Pd4ZnIn (Pmn21)

Pd4ZnIn was built from Pd4ZnAl (Pmn21; itself made from Pd2Al by substitution) by replacing Al by In.

Structure relaxed by PBEsol in the program VASP. Relaxed separately: the machine-learned potential PET-OMat-S.

Computing times, on virtual CPUs of a shared server
Method | k-points | One run
PBEsol (VASP) | 8×6×4 | 4.7 min on 2 CPUs
PET-OMat-S | n/a | under 1 s on 1 CPU
One run is the wall time to compute the 12-atom cell from scratch, at fixed geometry with those k-points, plus any analysis of its bands, orbitals and charges, which differs between methods.

The density of states is a broadened average over interpolated bands, and can be 20% or more from the value at the Fermi level itself.

data_Pd4ZnIn
_symmetry_space_group_name_H-M 'Pmn21'
_symmetry_Int_Tables_number 31
_cell_length_a 4.078
_cell_length_b 5.527
_cell_length_c 8.062
_cell_angle_alpha 90
_cell_angle_beta 90
_cell_angle_gamma 90
loop_
_atom_site_label
_atom_site_fract_x
_atom_site_fract_y
_atom_site_fract_z
In1 0 0.9238 0.0964
Zn1 0 0.4134 0.4008
Pd1 0 0.3247 0.7348
Pd2 0 0.813 0.7692
Pd3 0 0.4181 0.0725
Pd4 0 0.8842 0.4264

At 0 K, PET-OMat-S finds no imaginary vibration in a supercell of 48 atoms.

Property | Method and value
Formation energy (eV/atom) | PBEsol gives −0.480, PET-OMat-S gives −0.481
Volume per atom (Å³) | PBEsol gives 15.14, PET-OMat-S gives 15.96
Bulk modulus (GPa) | PET-OMat-S gives 134
Density of states within 0.4 eV of E_F (states/eV per atom) | PBEsol gives 0.35

It has no band gap in PBEsol, and the states at the Fermi level are mainly Pd d.